InB5N6 (P3m1)

InB5N6 was derived from AlB5N6 (P3m1; itself made from BN by substitution) by replacing Al by In.

How was it computed?
PBE: plane-wave DFT (VASP), gave the structure
MACE-MPA-0: machine-learned potential, relaxed for itself

Computing times, on virtual CPUs of a shared server
Method | k-points | One run
PBE (VASP) | 14×14×3 | 4.8 min on 1 CPU
MACE-MPA-0 | n/a | under 1 s on 1 CPU
One run is the wall time to compute the 12-atom cell from scratch, at fixed geometry with those k-points, plus any analysis of its bands, orbitals and charges, which differs between methods.

An atom moved by 0.9 Å as the cell relaxed, so its bonds may not be those that it was built with. A machine-learned potential finds that this structure, once disturbed, distorts and gains at least 240 meV per atom. The density of states is a broadened average over interpolated bands, and can be 20% or more from the value at the Fermi level itself.

Where are the atoms?
data_InB5N6
_symmetry_space_group_name_H-M 'P3m1'
_symmetry_Int_Tables_number 156
_cell_length_a 2.603
_cell_length_b 2.603
_cell_length_c 15.28
_cell_angle_alpha 90
_cell_angle_beta 90
_cell_angle_gamma 120
loop_
_atom_site_label
_atom_site_fract_x
_atom_site_fract_y
_atom_site_fract_z
B1 0.3333 0.6667 0.305
B2 0 0 0.1666
B3 0 0 0.4446
B4 0.3333 0.6667 0.0283
B5 0 0 0.8886
N1 0.3333 0.6667 0.2004
N2 0 0 0.0623
N3 0.3333 0.6667 0.4757
N4 0 0 0.3385
N5 0.3333 0.6667 0.9245
N6 0 0 0.7893
In1 0.3333 0.6667 0.626

What does the calculation predict?
Property | Method and value
Formation energy (eV/atom) | PBE gives −0.558, MACE-MPA-0 gives −0.644
Volume per atom (Å³) | PBE gives 7.47, MACE-MPA-0 gives 7.36
Bulk modulus (GPa) | MACE-MPA-0 gives 243
Density of states within 0.4 eV of E_F (states/eV per atom) | PBE gives 0.13

It has no band gap in PBE, and the states at the Fermi level are mainly N p. The tight-binding model GFN1-xTB has no result, as its cell changes shape by over a third as it relaxes.

What is known of its stability?
At 0 K, MACE-MPA-0 finds no imaginary vibration at the zone centre.